Computed properties of Zr4SeS5Te2 (P1)

Zr4SeS5Te2 was derived from Pt2Se3Te (Cm; itself made from PtSe2 by substitution) by replacing 83.3% of the Se by S in an ordered pattern, then replacing Pt by Zr.

Method
The geometry is from r2SCAN+D3(BJ) (our DFT code, 500 eV cutoff). Single-point runs followed with the hybrid HSE06+D3(BJ) (VASP). Values from rVV10 (our DFT code) follow a separate relaxation.

Computing times, on virtual CPUs of a shared AMD EPYC server
Method | k-points | One run
r2SCAN+D3(BJ) (our DFT code) | 6×6×5 | 3.3 min on 2 CPUs
r2SCAN+D3(BJ) (VASP) | 6×6×5 | not given
rVV10 (our DFT code) | 6×6×5 | 2.5 min on 2 CPUs
v2-sregTM (VASP) | 6×6×5 | not given
HSE06+D3(BJ) (VASP) | 3×3×3 | not given
One run is the wall time to compute the 12-atom cell from scratch, at fixed geometry with those k-points, plus any analysis of its bands, orbitals and charges, which differs between methods.

The cell's proportions changed by 22% as it relaxed. Spin-orbit coupling is left out of the properties listed below, though the crystal holds Te. The formation energy's elemental references include the S8 molecule.

Structure
data_Zr4SeS5Te2
_symmetry_space_group_name_H-M 'P1'
_symmetry_Int_Tables_number 1
_cell_length_a 7.294
_cell_length_b 7.308
_cell_length_c 7.514
_cell_angle_alpha 104.88
_cell_angle_beta 104.93
_cell_angle_gamma 118.03
loop_
_atom_site_label
_atom_site_fract_x
_atom_site_fract_y
_atom_site_fract_z
S1 0.4481 0.2157 0.1659
S2 0.448 0.2131 0.6654
Se1 0.5449 0.7848 0.3324
S3 0.5608 0.77 0.8326
S4 0.9556 0.7174 0.1694
S5 0.9558 0.7174 0.6673
Te1 0.0243 0.3094 0.333
Te2 0.0242 0.3095 0.8337
Zr1 0.0042 0.9837 0.9969
Zr2 0.0071 0.9863 0.4984
Zr3 0.5135 0.4964 0.5044
Zr4 0.5135 0.4963 0.0005

Properties
Property | r2SCAN+D3(BJ) | HSE06+D3(BJ) | rVV10
Band gap (eV) | 0.12 | 0.42 | 0.00
Formation energy (eV/atom) | −1.629 | n/a | −1.431
Volume per atom (Å³) | 25.52 | n/a | 25.91

The r2SCAN+D3(BJ) gap is so narrow that the bands may be crossed or inverted.